Relaxed structures: W3Au

A uniaxial stress strained W3Au along [111]. Positive strain is tensile. The atoms and the rest of the lattice relaxed, so that the only stress is the imposed one.

W3Au (Pm-3n), relaxed in AM05 (VASP):
{"group": "Pm-3n", "cell": {"a": 5.014}, "sites": [["Au", "2a", 0, 0, 0], ["W", "6c", 0, 0.5, 0.25]]}

W3Au (Pm-3n), relaxed in r2SCAN+SOC (our DFT code):
{"group": "Pm-3n", "cell": {"a": 5.041}, "sites": [["Au", "2a", 0, 0, 0], ["W", "6c", 0, 0.5, 0.25]]}

W3Au (Pm-3n), -1.6% uniaxial strain along [111], relaxed in r2SCAN (our DFT code):
{"group": "R-3c", "cell": {"a": 7.184, "c": 8.594}, "sites": [["Au", "6b", 0, 0, 0], ["W", "18e", 0, 0.2538, 0.25]]}

W3Au (Pm-3n), -1.6% uniaxial strain along [111], relaxed in PBEsol (our DFT code):
{"group": "R-3c", "cell": {"a": 7.152, "c": 8.557}, "sites": [["Au", "6b", 0, 0, 0], ["W", "18e", 0, 0.2536, 0.25]]}

W3Au (Pm-3n), -1.6% uniaxial strain along [111], relaxed in AM05 (VASP):
{"group": "R-3c", "cell": {"a": 7.141, "c": 8.545}, "sites": [["Au", "6b", 0, 0, 0], ["W", "18e", 0, 0.2535, 0.25]]}

W3Au (Pm-3n), -1.6% uniaxial strain along [111], relaxed in r2SCAN+SOC (our DFT code):
{"group": "R-3c", "cell": {"a": 7.183, "c": 8.591}, "sites": [["Au", "6b", 0, 0, 0], ["W", "18e", 0, 0.2538, 0.25]]}

W3Au (Pm-3n), -1.6% uniaxial strain along [111], relaxed in HSE06 (our DFT code):
{"group": "R-3c", "cell": {"a": 7.184, "c": 8.58}, "sites": [["Au", "6b", 0, 0, 0], ["W", "18e", 0, 0.2556, 0.25]]}

W3Au (Pm-3n), -1.6% uniaxial strain along [111], relaxed in HISS (our DFT code):
{"group": "R-3c", "cell": {"a": 7.163, "c": 8.558}, "sites": [["Au", "6b", 0, 0, 0], ["W", "18e", 0, 0.2551, 0.25]]}

W3Au (Pm-3n), -0.8% uniaxial strain along [111], relaxed in r2SCAN (our DFT code):
{"group": "R-3c", "cell": {"a": 7.157, "c": 8.664}, "sites": [["Au", "6b", 0, 0, 0], ["W", "18e", 0, 0.2519, 0.25]]}

W3Au (Pm-3n), -0.8% uniaxial strain along [111], relaxed in PBEsol (our DFT code):
{"group": "R-3c", "cell": {"a": 7.126, "c": 8.627}, "sites": [["Au", "6b", 0, 0, 0], ["W", "18e", 0, 0.2518, 0.25]]}

W3Au (Pm-3n), -0.8% uniaxial strain along [111], relaxed in AM05 (VASP):
{"group": "R-3c", "cell": {"a": 7.115, "c": 8.614}, "sites": [["Au", "6b", 0, 0, 0], ["W", "18e", 0, 0.2518, 0.25]]}

W3Au (Pm-3n), -0.8% uniaxial strain along [111], relaxed in r2SCAN+SOC (our DFT code):
{"group": "R-3c", "cell": {"a": 7.155, "c": 8.661}, "sites": [["Au", "6b", 0, 0, 0], ["W", "18e", 0, 0.2519, 0.25]]}

W3Au (Pm-3n), -0.8% uniaxial strain along [111], relaxed in HSE06 (our DFT code):
{"group": "R-3c", "cell": {"a": 7.152, "c": 8.65}, "sites": [["Au", "6b", 0, 0, 0], ["W", "18e", 0, 0.253, 0.25]]}

W3Au (Pm-3n), -0.8% uniaxial strain along [111], relaxed in HISS (our DFT code):
{"group": "R-3c", "cell": {"a": 7.132, "c": 8.627}, "sites": [["Au", "6b", 0, 0, 0], ["W", "18e", 0, 0.2527, 0.25]]}

W3Au (Pm-3n), +0.8% uniaxial strain along [111], relaxed in r2SCAN (our DFT code):
{"group": "R-3c", "cell": {"a": 7.106, "c": 8.803}, "sites": [["Au", "6b", 0, 0, 0], ["W", "18e", 0, 0.2482, 0.75]]}

W3Au (Pm-3n), +0.8% uniaxial strain along [111], relaxed in PBEsol (our DFT code):
{"group": "R-3c", "cell": {"a": 7.076, "c": 8.766}, "sites": [["Au", "6b", 0, 0, 0], ["W", "18e", 0, 0.2483, 0.75]]}

W3Au (Pm-3n), +0.8% uniaxial strain along [111], relaxed in AM05 (VASP):
{"group": "R-3c", "cell": {"a": 7.067, "c": 8.753}, "sites": [["Au", "6b", 0, 0, 0], ["W", "18e", 0, 0.2484, 0.75]]}

W3Au (Pm-3n), +0.8% uniaxial strain along [111], relaxed in r2SCAN+SOC (our DFT code):
{"group": "R-3c", "cell": {"a": 7.104, "c": 8.801}, "sites": [["Au", "6b", 0, 0, 0], ["W", "18e", 0, 0.2482, 0.75]]}

W3Au (Pm-3n), +0.8% uniaxial strain along [111], relaxed in HSE06 (our DFT code):
{"group": "R-3c", "cell": {"a": 7.089, "c": 8.789}, "sites": [["Au", "6b", 0, 0, 0], ["W", "18e", 0, 0.2473, 0.75]]}

W3Au (Pm-3n), +0.8% uniaxial strain along [111], relaxed in HISS (our DFT code):
{"group": "R-3c", "cell": {"a": 7.072, "c": 8.766}, "sites": [["Au", "6b", 0, 0, 0], ["W", "18e", 0, 0.2477, 0.75]]}

W3Au (Pm-3n), +1.6% uniaxial strain along [111], relaxed in r2SCAN (our DFT code):
{"group": "R-3c", "cell": {"a": 7.083, "c": 8.873}, "sites": [["Au", "6b", 0, 0, 0], ["W", "18e", 0, 0.2468, 0.75]]}

W3Au (Pm-3n), +1.6% uniaxial strain along [111], relaxed in PBEsol (our DFT code):
{"group": "R-3c", "cell": {"a": 7.054, "c": 8.835}, "sites": [["Au", "6b", 0, 0, 0], ["W", "18e", 0, 0.247, 0.75]]}

W3Au (Pm-3n), +1.6% uniaxial strain along [111], relaxed in AM05 (VASP):
{"group": "R-3c", "cell": {"a": 7.045, "c": 8.823}, "sites": [["Au", "6b", 0, 0, 0], ["W", "18e", 0, 0.247, 0.75]]}

W3Au (Pm-3n), +1.6% uniaxial strain along [111], relaxed in r2SCAN+SOC (our DFT code):
{"group": "R-3c", "cell": {"a": 7.081, "c": 8.87}, "sites": [["Au", "6b", 0, 0, 0], ["W", "18e", 0, 0.2467, 0.75]]}

W3Au (Pm-3n), +1.6% uniaxial strain along [111], relaxed in HSE06 (our DFT code):
{"group": "R-3c", "cell": {"a": 7.063, "c": 8.859}, "sites": [["Au", "6b", 0, 0, 0], ["W", "18e", 0, 0.245, 0.75]]}

W3Au (Pm-3n), +1.6% uniaxial strain along [111], relaxed in HISS (our DFT code):
{"group": "R-3c", "cell": {"a": 7.045, "c": 8.836}, "sites": [["Au", "6b", 0, 0, 0], ["W", "18e", 0, 0.2453, 0.75]]}

W3Au (Pm-3n), +1.6% uniaxial strain along [111], other dimensions held, relaxed in r2SCAN (our DFT code):
{"group": "R-3c", "cell": {"a": 7.131, "c": 8.873}, "sites": [["Au", "6b", 0, 0, 0], ["W", "18e", 0, 0.2475, 0.75]]}

W3Au (Pm-3n), +1.6% uniaxial strain along [111], other dimensions held, relaxed in PBEsol (our DFT code):
{"group": "R-3c", "cell": {"a": 7.1, "c": 8.835}, "sites": [["Au", "6b", 0, 0, 0], ["W", "18e", 0, 0.2476, 0.75]]}

W3Au (Pm-3n), +1.6% uniaxial strain along [111], other dimensions held, relaxed in AM05 (VASP):
{"group": "R-3c", "cell": {"a": 7.09, "c": 8.823}, "sites": [["Au", "6b", 0, 0, 0], ["W", "18e", 0, 0.2477, 0.75]]}

W3Au (Pm-3n), +1.6% uniaxial strain along [111], other dimensions held, relaxed in r2SCAN+SOC (our DFT code):
{"group": "R-3c", "cell": {"a": 7.129, "c": 8.87}, "sites": [["Au", "6b", 0, 0, 0], ["W", "18e", 0, 0.2475, 0.75]]}

W3Au (Pm-3n), +1.6% uniaxial strain along [111], other dimensions held, relaxed in HSE06 (our DFT code):
{"group": "R-3c", "cell": {"a": 7.12, "c": 8.859}, "sites": [["Au", "6b", 0, 0, 0], ["W", "18e", 0, 0.2463, 0.75]]}

W3Au (Pm-3n), +1.6% uniaxial strain along [111], other dimensions held, relaxed in HISS (our DFT code):
{"group": "R-3c", "cell": {"a": 7.101, "c": 8.836}, "sites": [["Au", "6b", 0, 0, 0], ["W", "18e", 0, 0.2468, 0.75]]}
